Relaxed structures: HfWCSi

In HfWCSi, every W atom was replaced by V, Mo or Ta. Each began in the structure of HfWCSi, and the atoms and the lattice relaxed within its symmetry.

HfWCSi (R3m), unstable to distortion according to a learned potential, relaxed in revTPSS (VASP):
{"group": "R3m", "cell": {"a": 3.192, "c": 19.035}, "sites": [["C", "3a", 0, 0, 0.7554], ["Hf", "3a", 0, 0, 0.0228], ["Si", "3a", 0, 0, 0.2427], ["W", "3a", 0, 0, 0.4791]]}

HfVCSi (R3m), spin-polarized, unstable to distortion according to a learned potential, relaxed in revTPSS (VASP):
{"group": "R3m", "cell": {"a": 3.09, "c": 19.395}, "sites": [["C", "3a", 0, 0, 0.2424], ["Hf", "3a", 0, 0, 0.9773], ["Si", "3a", 0, 0, 0.7581], ["V", "3a", 0, 0, 0.5222]]}

HfMoCSi (R3m), unstable to distortion according to a learned potential, relaxed in revTPSS (VASP):
{"group": "R3m", "cell": {"a": 3.193, "c": 19.088}, "sites": [["C", "3a", 0, 0, 0.755], ["Hf", "3a", 0, 0, 0.0229], ["Mo", "3a", 0, 0, 0.4789], ["Si", "3a", 0, 0, 0.2431]]}

HfTaCSi (R3m), unstable to distortion according to a learned potential, relaxed in revTPSS (VASP):
{"group": "R3m", "cell": {"a": 3.161, "c": 20.099}, "sites": [["C", "3a", 0, 0, 0.7524], ["Hf", "3a", 0, 0, 0.0218], ["Si", "3a", 0, 0, 0.2469], ["Ta", "3a", 0, 0, 0.4789]]}

HfTaCSi (R3m), held on the lattice of HfWCSi, relaxed in PBEsol (VASP):
{"group": "R3m", "cell": {"a": 3.194, "c": 19.013}, "sites": [["C", "3a", 0, 0, 0.7525], ["Hf", "3a", 0, 0, 0.0202], ["Si", "3a", 0, 0, 0.2468], ["Ta", "3a", 0, 0, 0.4804]]}

HfTaCSi (R3m), held on the lattice of HfWCSi, relaxed in revTPSS (VASP):
{"group": "R3m", "cell": {"a": 3.193, "c": 19.034}, "sites": [["C", "3a", 0, 0, 0.7525], ["Hf", "3a", 0, 0, 0.0201], ["Si", "3a", 0, 0, 0.2469], ["Ta", "3a", 0, 0, 0.4805]]}
